Relaxed structures: HfTaNbN3

Shear strain was applied to HfTaNbN3 between [001] and [010]. The strain is the decrease of the right angle between them, in hundredths of a radian. Indices refer to the conventional cell of the ordered crystal (Cm). Only the atoms relaxed in the strained cells.

HfTaNbN3 (Cm), +1.12% shear strain between [001] and [010], relaxed in PBE (VASP):
12
Lattice="-0.017 -3.0291 0 2.2359 1.527 5.7166 -7.644 -0.0428 0.0003" pbc="T T T"
N 0.001 0 0.018
Hf -2.21 -0.015 0.313
Ta 0.373 -1.511 1.61
N -1.811 -1.524 1.942
N -5.657 -0.031 1.932
Nb -4.062 -1.537 2.234
Ta -1.375 -0.008 3.481
N 0.213 -1.515 3.786
N -3.601 -0.02 3.767
Nb -5.79 -0.035 4.12
Hf -3.213 -1.529 5.394
N -1.588 -0.009 5.704

HfTaNbN3 (Cm), +2.25% shear strain between [001] and [010], relaxed in PBE (VASP):
12
Lattice="-0.0341 -3.0291 0 2.2445 1.5396 5.7166 -7.644 -0.086 0.0003" pbc="T T T"
N 0.001 -0.001 0.018
Hf -2.21 -0.031 0.313
Ta 0.364 -1.507 1.61
N -1.819 -1.533 1.942
N -5.657 -0.062 1.931
Nb -4.07 -1.559 2.234
Ta -1.375 -0.016 3.481
N 0.204 -1.515 3.786
N -3.601 -0.041 3.767
Nb -5.789 -0.069 4.12
Hf -3.222 -1.544 5.395
N -1.588 -0.017 5.704

HfTaNbN3 (Cm), +3.38% shear strain between [001] and [010], relaxed in PBE (VASP):
12
Lattice="-0.0512 -3.0291 0 2.253 1.5522 5.7166 -7.644 -0.1292 0.0003" pbc="T T T"
N 0.001 -0.001 0.018
Hf -2.21 -0.046 0.312
Ta 0.354 -1.503 1.611
N -1.828 -1.543 1.942
N -5.657 -0.094 1.931
Nb -4.077 -1.581 2.233
Ta -1.376 -0.024 3.481
N 0.195 -1.516 3.786
N -3.6 -0.061 3.768
Nb -5.788 -0.104 4.119
Hf -3.231 -1.559 5.396
N -1.588 -0.026 5.704
